Orthorhombic LaSrSb2As2 from first principles

This crystal was built from BaSrSb2As2 (Pm) by replacing Ba by La.

How was it computed?
Our DFT code relaxed the cell in PBEsol, with our DFT code's soft PAW datasets, plane waves to 420 eV, Gaussian smearing of 0.1 eV. That geometry also served for the hybrid HSE06 (our DFT code). A copy was also relaxed with the machine-learned potential MACE-MPA-0 and r2SCAN (VASP).

Computing times, on virtual CPUs of a shared Intel Xeon server
Method | k-points | One run
PBEsol (our DFT code) | 9×9×4 | 2.4 min on 1 CPU
r2SCAN (VASP) | 9×9×4 | not given
TM (VASP) | 9×9×4 | not given
HSE06 (our DFT code) | 7×7×3 | 2.1 min on 4 CPUs
MACE-MPA-0 | n/a | under 1 s on 1 CPU
One run is the wall time to compute the 6-atom cell from scratch, at fixed geometry with those k-points, plus any analysis of its bands, orbitals and charges, which differs between methods.

PBEsol: This metal's shear constants change too much with the k-mesh or smearing to give. HSE06 tends to make a metal's bands too wide and its moments too large, so a GGA is often nearer to measurement. The density of states is a broadened average over interpolated bands, and can be 20% or more from the value at the Fermi level itself.

Where are the atoms?
The crystal is orthorhombic (Amm2). Its primitive cell in extended XYZ format, in Å:
6
Lattice="4.3668 0 -0.0544 0 4.301 0 -2.0754 0 8.6706" pbc="T T T"
As 0.121 0 6.326
As 0.137 2.151 7.704
Sr 2.289 2.151 5.126
Sb 2.256 0 2.454
Sb 0.073 2.151 2.528
La -2.034 0 8.626

What does the calculation predict?
Formation energy (eV/atom): PBEsol gives −0.887, MACE-MPA-0 gives −0.843, r2SCAN gives −1.013
Volume per atom (Å³): PBEsol gives 27.06, MACE-MPA-0 gives 28.52, r2SCAN gives 28.57
Bulk modulus (GPa): PBEsol gives 53
Density of states at E_F (states/eV per atom): PBEsol gives 0.36, HSE06 gives 0.21, r2SCAN gives 0.28

It has no band gap in PBEsol. It has none in HSE06 either. With 12×12×6 k-points in place of 9×9×4, PBEsol gives a density of states at E_F of 0.32 states/eV per atom.

What is known of its stability?
At 0 K, PBEsol finds no imaginary vibration at the zone centre, though MACE-MPA-0 finds it unstable, with imaginary vibration at the zone centre (down to 64i cm⁻¹).